Orthorhombic SrYPtGa from first principles

SrYPtGa was derived from CaYPtGa (Amm2) by replacing Ca by Sr.

How was it computed?
Structure relaxed by r2SCAN in our DFT code. Relaxed separately: the hybrid HSE06 (our DFT code).

Computing times, on virtual CPUs of a shared AMD EPYC server
Method | k-points | One run
r2SCAN (our DFT code) | 9×10×10 | 71 s on 1 CPU
r2SCAN-L (VASP) | 9×10×10 | not given
r2SCAN+SOC (our DFT code) | 9×10×10 | 83 s on 2 CPUs
HSE06 (our DFT code) | 7×8×8 | 64 s on 4 CPUs
One run is the wall time to compute the 4-atom cell from scratch, at fixed geometry with those k-points, plus any analysis of its bands, orbitals and charges, which differs between methods.

The plasma energy is the unscreened one, from the bands' slopes on the Fermi surface, which was sampled on a fine grid of its own, and not on the k-mesh. It is not the plasmon's energy, which is shifted by transitions between bands. Among metals that have been measured, Drude fits to optical data mostly come within 10% of such values for simple and noble metals. They are up to about 40% lower for transition metals and their compounds, and lower still for strongly correlated ones. The mean over directions is a root mean square. Spin-orbit coupling can matter with Pt: in tests on metals with 5d elements, it lowered the plasma energy by 5% typically and 17% at most. The resistivity is only the part that phonons cause in a perfect, ordered crystal, by the Boltzmann equation with harmonic phonons and no thermal expansion. In tests, half of 74 compounds measured 1.1 to 2 times r2SCAN's value, or 1.2 to 2.1 times PBEsol's, in part from their defects. A quarter measured more, carbides often several times as much, and a few about a third less than was computed. Spin-orbit coupling is left out, and can matter with Pt: in tests with Ta, W, Re, Ir and Pt, leaving it out put the resistivity 4 to 36% low. The mean over directions is the inverse of the mean conductivity, and is near a polycrystal's value. HSE06 tends to make a metal's bands too wide and its moments too large, so a GGA is often nearer to measurement.

Where are the atoms?
data_SrYPtGa
_symmetry_space_group_name_H-M 'Amm2'
_symmetry_Int_Tables_number 38
_cell_length_a 4.007
_cell_length_b 4.111
_cell_length_c 12.701
_cell_angle_alpha 90
_cell_angle_beta 90
_cell_angle_gamma 90
loop_
_atom_site_label
_atom_site_fract_x
_atom_site_fract_y
_atom_site_fract_z
Sr1 0 0 0.0086
Ga1 0.5 0 0.4005
Y1 0.5 0 0.7199
Pt1 0 0 0.2702

What does the calculation predict?
Method | Formation energy (eV/atom) | Volume per atom (Å³) | Resistivity from phonons at 300 K (mean over directions), in μΩ cm | Drude plasma energy (mean over directions), in eV
r2SCAN | −0.812 | 26.16 | 69.7 | 3.07
HSE06 | −0.797 | 26.39 | n/a | n/a

It has no band gap in r2SCAN. It has none in HSE06 either. Local-orbital LDA in the program SIESTA disagrees on the volume per atom, giving 24.13 Å³.

What is known of its stability?
At 0 K, r2SCAN finds no imaginary vibration in a supercell of 192 atoms.